Relaxed structures: Ti3GaC

In Ti3GaC, a fraction x of the C atoms was replaced by B. Every composition used one cell of 10 atoms with 2 of these sites, and the atoms and the lattice relaxed.

Ti3GaC (Pm-3m), relaxed in rVV10 (VASP):
{"group": "Pm-3m", "cell": {"a": 4.177}, "sites": [["C", "1b", 0.5, 0.5, 0.5], ["Ga", "1a", 0, 0, 0], ["Ti", "3c", 0, 0.5, 0.5]]}

Ti3GaC (Pm-3m), relaxed in SCAN+rVV10 (VASP):
{"group": "Pm-3m", "cell": {"a": 4.136}, "sites": [["C", "1b", 0.5, 0.5, 0.5], ["Ga", "1a", 0, 0, 0], ["Ti", "3c", 0, 0.5, 0.5]]}

Ti3GaC (Pm-3m), relaxed in WC (SIESTA):
{"group": "Pm-3m", "cell": {"a": 4.13}, "sites": [["C", "1b", 0.5, 0.5, 0.5], ["Ga", "1a", 0, 0, 0], ["Ti", "3c", 0, 0.5, 0.5]]}

Ti6Ga2BC (Fm-3m), relaxed in PBEsol (our DFT code):
{"group": "Fm-3m", "cell": {"a": 8.322}, "sites": [["B", "4a", 0, 0, 0], ["C", "4b", 0, 0, 0.5], ["Ga", "8c", 0.25, 0.25, 0.25], ["Ti", "24e", 0, 0, 0.2527]]}

Ti6Ga2BC (Fm-3m), relaxed in rVV10 (VASP):
{"group": "Fm-3m", "cell": {"a": 8.433}, "sites": [["B", "4a", 0, 0, 0], ["C", "4b", 0, 0, 0.5], ["Ga", "8c", 0.25, 0.25, 0.25], ["Ti", "24e", 0, 0, 0.2522]]}

Ti6Ga2BC (Fm-3m), relaxed in SCAN+rVV10 (VASP):
{"group": "Fm-3m", "cell": {"a": 8.358}, "sites": [["B", "4a", 0, 0, 0], ["C", "4b", 0, 0, 0.5], ["Ga", "8c", 0.25, 0.25, 0.25], ["Ti", "24e", 0, 0, 0.2524]]}

Ti6Ga2BC (Fm-3m), relaxed in HSE06 (our DFT code):
{"group": "Fm-3m", "cell": {"a": 8.344}, "sites": [["B", "4a", 0, 0, 0], ["C", "4b", 0, 0, 0.5], ["Ga", "8c", 0.25, 0.25, 0.25], ["Ti", "24e", 0, 0, 0.2525]]}

Ti6Ga2BC (Fm-3m), relaxed in WC (SIESTA):
{"group": "Fm-3m", "cell": {"a": 8.343}, "sites": [["B", "4a", 0, 0, 0], ["C", "4b", 0, 0, 0.5], ["Ga", "8c", 0.25, 0.25, 0.25], ["Ti", "24e", 0, 0, 0.2526]]}

Ti3GaB (Pm-3m), relaxed in PBEsol (our DFT code):
{"group": "Pm-3m", "cell": {"a": 4.206}, "sites": [["B", "1b", 0.5, 0.5, 0.5], ["Ga", "1a", 0, 0, 0], ["Ti", "3c", 0, 0.5, 0.5]]}

Ti3GaB (Pm-3m), relaxed in rVV10 (VASP):
{"group": "Pm-3m", "cell": {"a": 4.258}, "sites": [["B", "1b", 0.5, 0.5, 0.5], ["Ga", "1a", 0, 0, 0], ["Ti", "3c", 0, 0.5, 0.5]]}

Ti3GaB (Pm-3m), relaxed in HSE06 (our DFT code):
{"group": "Pm-3m", "cell": {"a": 4.218}, "sites": [["B", "1b", 0.5, 0.5, 0.5], ["Ga", "1a", 0, 0, 0], ["Ti", "3c", 0, 0.5, 0.5]]}
